Crystal record: Sc2CS (R3m)

This crystal was derived from Ga2CS (R3m; itself made from GaP by substitution) by replacing Ga by Sc.

Method
Structure relaxed by LDA in the program GPAW. Also run on that structure: G0W0@PBE (VASP). Relaxed separately: the machine-learned potential PET-MAD-S 1.6.

Computing times, on virtual CPUs of a shared server
Method | k-points | One run
LDA (GPAW) | 9×9×9 | 2.5 min on 2 CPUs
G0W0@PBE (VASP) | 4×4×4 | not given
PET-MAD-S 1.6 | n/a | under 1 s on 1 CPU
One run is the wall time to compute the 4-atom cell from scratch, at fixed geometry with those k-points, plus any analysis of its bands, orbitals and charges, which differs between methods.

The G0W0@PBE gap is rough, as its k-mesh is coarse. The formation energy's elemental references include diamond-cubic C and the S8 molecule.

Structure
The crystal is trigonal (R3m). Its primitive cell in POSCAR format:
Sc2CS
1.0
-3.6584 0 0
-1.8292 3.1683 0
1.8292 -1.0561 -6.4683
C S Sc
1 1 2
Direct
0.6228 0.6228 0.8685
0.1211 0.1211 0.3634
0.9878 0.9878 0.9635
0.5182 0.5182 0.5547

Properties
Band gap (eV): LDA gives 0.67, G0W0@PBE gives 1.28
Formation energy (eV/atom): LDA gives −0.907, PET-MAD-S 1.6 gives −1.073
Volume per atom (Å³): LDA gives 18.74, PET-MAD-S 1.6 gives 20.03
Bulk modulus (GPa): PET-MAD-S 1.6 gives 79
Harmonic-mean electron mass (m_e): LDA gives 1.627
Harmonic-mean hole mass (m_e): LDA gives 1.04
Highest TO phonon at Γ (cm⁻¹): LDA gives 668, PET-MAD-S 1.6 gives 655

In LDA the gap is direct; the valence edge is mainly Sc d and C p; the conduction edge is mainly Sc d.

Stability
At 0 K, LDA finds no imaginary vibration at the zone centre.